Triclinic TaVNb2O10 from first principles

This crystal was modelled from TaNbO5 (Cm; itself made from Nb2O5 by substitution) by replacing 50% of the Ta by V in an ordered pattern.

We optimised the atoms and lattice with plane-wave PBE in Quantum ESPRESSO. We then ran the hybrid HSE03 (VASP) and PBEsol+U (VASP; U = 3.1 eV on V d) on the result.

Computing times, on virtual CPUs of a shared server
Method | k-points | One run
PBE (Quantum ESPRESSO) | 5×5×4 | 3.5 min on 8 CPUs
PBEsol+U (VASP) | 5×5×4 | not given
r2SCAN (VASP) | 5×5×4 | not given
HSE03 (VASP) | 3×3×2 | not given
One run is the wall time to compute the 14-atom cell from scratch, at fixed geometry with those k-points, plus any analysis of its bands, orbitals and charges, which differs between methods.

Method | Band gap (eV) | Formation energy (eV/atom) | Volume per atom (Å³) | Harmonic-mean electron mass (m_e)
PBE | 1.66 | −2.587 | 13.81 | 1.505
HSE03 | 2.73 | n/a | n/a | n/a
PBEsol+U | 1.81 | n/a | n/a | 1.219

In PBE the gap is direct in this ordered cell; the valence edge is mainly O p.

At 0 K, the machine-learned potential PET-MAD-S 1.6+D3(BJ) finds no imaginary vibration in a supercell of 56 atoms. Its PBE energy of mixing from TaNbO5 and VNbO5 in the Cm structure is +19 meV/atom.

The crystal is triclinic (P1). Its primitive cell in extended XYZ format, in Å:
14
Lattice="0.0577 3.7895 -4.0069 0.0501 -3.7885 -4.0061 -6.3654 1.8881 -0.0065" pbc="T T T"
O -1.801 0.029 -2.043
O -1.811 -0.049 -6.075
O -4.368 1.873 -6.102
O -4.457 1.914 -1.897
O -6.31 1.91 -4.058
O -6.173 1.88 -7.979
O -4.017 -0.049 -3.972
O -3.991 3.836 -4.016
O -2.346 1.895 -4.058
O -2.294 -1.905 -3.982
Nb -1.792 3.813 -4.271
Nb -1.827 -0.031 -4.293
V -4.492 -1.902 -3.727
Ta -4.433 1.898 -3.677